Mg3HgZnTe5 (R3m)

This crystal was derived from Cd3HgZnS5 (R3m; itself made from CdS by substitution) by replacing Cd by Mg, then replacing S by Te.

Method
HSE06: hybrid DFT (VASP), gave the structure
r2SCAN: meta-GGA DFT (VASP), relaxed for itself
PET-MAD-S 1.6: machine-learned potential, relaxed for itself

Computing times, on virtual CPUs of a shared AMD EPYC server
Method | k-points | One run
HSE06 (VASP) | 4×4×4 | 14 min on 16 CPUs
r2SCAN (VASP) | 6×6×6 | 4.5 min on 4 CPUs
SCAN (VASP) | 6×6×6 | 41 min on 2 CPUs
TASK (VASP) | 6×6×6 | 36 min on 2 CPUs
PET-MAD-S 1.6 | n/a | under 1 s on 1 CPU
One run is the wall time to compute the 10-atom cell from scratch, at fixed geometry with those k-points, plus any analysis of its bands, orbitals and charges, which differs between methods. Semilocal runs correct the energies, forces and stresses of HSE06 (VASP) for a coarse k-mesh, and a single run's time leaves them out.

Spin-orbit coupling is left out of the properties listed below, though the crystal holds Hg and Te. The HSE06 k-mesh is coarse, which can put its gap about 0.05 eV off.

Properties
Band gap (eV): HSE06 gives 1.48, r2SCAN gives 1.09
Formation energy (eV/atom): HSE06 gives −0.784, r2SCAN gives −0.768, PET-MAD-S 1.6 gives −0.799
Volume per atom (Å³): HSE06 gives 33.07, r2SCAN gives 33.04, PET-MAD-S 1.6 gives 33.01
Bulk modulus (GPa): PET-MAD-S 1.6 gives 38

In HSE06 the gap is direct; the valence edge is mainly Te p. PBEsol in the program VASP disagrees on the band gap, giving 0.66 eV. The hybrid DD-r2SCANH in the program VASP has no result, as it needs a permittivity, and no sound one was reached.

Stability
At 0 K, PET-MAD-S 1.6 finds no imaginary vibration in a supercell of 40 atoms.

Structure
The crystal is trigonal (R3m). Its primitive cell in POSCAR format:
Mg3HgZnTe5
1.0
0.5504 -3.8922 -2.2695
-0.5504 3.8922 -2.2695
18.1689 3.8926 2.2695
Te Zn Mg Hg
5 1 3 1
Direct
0.9016 0.9508 0.8525
0.0962 0.5481 0.6443
0.2954 0.1477 0.4432
0.5039 0.7519 0.2558
0.7029 0.3514 0.0543
0.5999 0.7999 0.3998
0.0022 0.0011 0.0033
0.3964 0.1982 0.5945
0.8035 0.4018 0.2053
0.198 0.599 0.7971